Crystal record: Ti2FeIrCo2Al2 (P-4m2)

The starting structure is a calculated one from the Open Quantum Materials Database.

PBEsol: plane-wave DFT (our DFT code), gave the structure
SevenNet-l3i5: machine-learned potential, relaxed for itself
MS-B86bl: meta-GGA DFT (VASP), relaxed for itself
LDA: plane-wave DFT (GPAW), at the PBEsol geometry

Computing times, on virtual CPUs of a shared AMD EPYC server
Method | k-points | One run
PBEsol (our DFT code) | 9×9×6 | 99 s on 1 CPU
LDA (GPAW) | 9×9×6 | not given
r2SCAN (our DFT code) | 9×9×6 | 2.1 min on 1 CPU
MS-B86bl (VASP) | 9×9×6 | not given
SevenNet-l3i5 | n/a | 1 s on 1 CPU
PBEsol+DMFT (w2dynamics) | 10×10×8 | not given
One run is the wall time to compute the 8-atom cell from scratch, at fixed geometry with those k-points, plus any analysis of its bands, orbitals and charges, which differs between methods. DMFT's k-points and times are for primitive cells, which can have fewer atoms, and one run covers its bands and all the iterations of its loop.

MS-B86bl is a meta-GGA “made simple”, meant for molecules on metals. The density of states is a broadened average over interpolated bands, and can be 20% or more from the value at the Fermi level itself. The spins were started parallel, and another order may lie lower.

The crystal is tetragonal (P-4m2). Its primitive cell in extended XYZ format, in Å:
8
Lattice="4.1217 0 0 0 4.1217 0 0 0 5.8771" pbc="T T T"
Al 0 2.061 4.446
Al 2.061 0 1.431
Ti 0 2.061 1.393
Ti 2.061 0 4.484
Fe 0 0 0
Co 2.061 2.061 0
Co 0 0 2.939
Ir 2.061 2.061 2.939

Formation energy (eV/atom): PBEsol gives −0.706, SevenNet-l3i5 gives −0.751, MS-B86bl gives −0.749
Spin moment per atom (μB): PBEsol gives 0.12, MS-B86bl gives 0.13, LDA gives 0.00
Volume per atom (Å³): PBEsol gives 12.48, SevenNet-l3i5 gives 12.93, MS-B86bl gives 12.83
Bulk modulus (GPa): PBEsol gives 213, SevenNet-l3i5 gives 211
Density of states at E_F (states/eV per atom): PBEsol gives 0.50, MS-B86bl gives 0.26, LDA gives 0.74
Shear modulus (GPa): PBEsol gives 88, SevenNet-l3i5 gives 69
Debye temperature from elasticity (K): PBEsol gives 461, SevenNet-l3i5 gives 413

It has no band gap in PBEsol. The hybrid HSE06 in our DFT code has no result, as its electronic state failed the program's own checks. The hybrid HSE06 in the program VASP has no result, as it failed a test of convergence. Dynamical mean-field theory (PBEsol+DMFT in w2dynamics; U = 7.3 eV and J = 0.88 eV on Co d; U = 6.6 eV and J = 0.82 eV on Fe d; U = 3.7 eV and J = 0.57 eV on Ti d) describes the paramagnet at 600 K. Such results depend on U and J. The paramagnet is a Fermi liquid. It has a mass enhancement of 1.6 and no large unscreened d moment.

At 0 K, PBEsol finds no imaginary vibration at the zone centre.